Mn4CP (I422)

This crystal was derived from Mn2B (I4/mcm) by replacing 50% of the B by C in an ordered pattern, then replacing B by P.

Method
Structure relaxed by r2SCAN in our DFT code. Relaxed separately: the hybrid HSE06 (our DFT code) and PBEsol (our DFT code).

Computing times, on virtual CPUs of a shared AMD EPYC server
Method | k-points | One run
r2SCAN (our DFT code) | 12×12×12 | 3 min on 1 CPU
PBEsol (our DFT code) | 12×12×12 | 82 s on 1 CPU
r2SCAN (our DFT code, second run) | 12×12×12 | 98 s on 1 CPU
MS-B86bl (VASP) | 12×12×12 | not given
HSE06 (our DFT code) | 10×10×10 | 1.8 min on 16 CPUs
PBEsol+DMFT (w2dynamics) | 14×14×14 | not given
One run is the wall time to compute the 6-atom cell from scratch, at fixed geometry with those k-points, plus any analysis of its bands, orbitals and charges, which differs between methods. DMFT's k-points and times are for primitive cells, which can have fewer atoms, and one run covers its bands and all the iterations of its loop.

A machine-learned potential finds that this structure, once disturbed, distorts and gains at least 87 meV per atom. r2SCAN tends to overstate a metal's moments. The formation energy's elemental references include diamond-cubic C, antiferromagnetic fcc Mn and orthorhombic P. HSE06 tends to make a metal's bands too wide and its moments too large, so a GGA is often nearer to measurement. Bulk Mn4CP was computed with parallel spins. At its relaxed geometry under PBEsol, one antiparallel start ends within 15 meV per magnetic atom, so the true order is left open. That test may not hold for r2SCAN, which finds much larger moments.

Structure
data_Mn4CP
_symmetry_space_group_name_H-M 'I422'
_symmetry_Int_Tables_number 97
_cell_length_a 5.421
_cell_length_b 5.421
_cell_length_c 4.511
_cell_angle_alpha 90
_cell_angle_beta 90
_cell_angle_gamma 90
loop_
_atom_site_label
_atom_site_fract_x
_atom_site_fract_y
_atom_site_fract_z
C1 0 0 0
P1 0 0 0.5
Mn1 0.1638 0.3362 0.25

Stability
At 0 K, r2SCAN finds it unstable, with imaginary vibration at the zone centre (down to 172i cm⁻¹), though PBEsol finds no imaginary vibration at the zone centre. In r2SCAN it is unstable against its elements.

Properties
Formation energy (eV/atom): r2SCAN gives 0.053, PBEsol gives −0.070
Spin moment per atom (μB): r2SCAN gives 1.90, HSE06 gives 2.34, PBEsol gives 0.46
Volume per atom (Å³): r2SCAN gives 11.05, HSE06 gives 12.20, PBEsol gives 9.38
Bulk modulus (GPa): PBEsol gives 298

It has no band gap in r2SCAN, and the states at the Fermi level are mainly Mn d. It has none in HSE06 either. Dynamical mean-field theory (PBEsol+DMFT in w2dynamics; U = 6 eV and J = 0.76 eV on Mn d; a static U of 2 eV on P p) describes the paramagnet at 600 K. Such results depend on U and J, and some true Mott insulators stay metals. The paramagnet is a metal whose quasiparticles are damped, so its mass enhancement is rough. It has a mass enhancement of 4.2 and unscreened d moments of up to 1.9 μB.